Crystal record: TaCrN2 (P3m1)

TaCrN2 was derived from TaNbN2 (P3m1; itself made from TaN by substitution) by replacing Nb by Cr.

Method
The geometry is from PBE (VASP, 520 eV cutoff) under symmetry constraints. Single-point runs followed with SCAN (VASP) and LDA (Quantum ESPRESSO). Values from the machine-learned potential PET-OMat-S follow a separate relaxation.

Computing times, on virtual CPUs of a shared server
Method | k-points | One run
PBE (VASP) | 14×14×7 | not given
LDA (Quantum ESPRESSO) | 14×14×7 | 2.5 min on 2 CPUs
SCAN (VASP) | 14×14×7 | not given
PET-OMat-S | n/a | under 1 s on 1 CPU
One run is the wall time to compute the 4-atom cell from scratch, at fixed geometry with those k-points, plus any analysis of its bands, orbitals and charges, which differs between methods.

The density of states is a broadened average over interpolated bands, and can be 20% or more from the value at the Fermi level itself. The Fermi velocity is from interpolated bands, which at times puts it 10 to 20% too low. Bulk TaCrN2 was computed with parallel spins. At its relaxed geometry under PBE, the lower of two antiparallel starts ends within 15 meV per magnetic atom, so the true order is left open.

Structure
The crystal is trigonal (P3m1). Its primitive cell in POSCAR format:
TaCrN2
1.0
3.1494 0 0
-1.5747 2.7275 0
0 0 5.5021
N Cr Ta
2 1 1
Direct
0.3333 0.6667 0.4058
0.6667 0.3333 0.8406
0.6667 0.3333 0.487
0.3333 0.6667 0.0367

Stability
At 0 K, PET-OMat-S finds no imaginary vibration in a supercell of 32 atoms.

Properties
Formation energy (eV/atom): PBE gives −0.599, PET-OMat-S gives −0.666
Spin moment per atom (μB): PBE gives 0.34, SCAN gives 0.37, LDA gives 0.32
Volume per atom (Å³): PBE gives 11.82, PET-OMat-S gives 11.97
Bulk modulus (GPa): PET-OMat-S gives 203
Density of states at E_F (states/eV per atom): PBE gives 0.47, SCAN gives 0.38, LDA gives 0.55
Mean Fermi velocity (10⁵ m/s): PBE gives 3.7, SCAN gives 4.0, LDA gives 3.1

It has no band gap in PBE, and the states at the Fermi level are mainly Cr d and Ta d.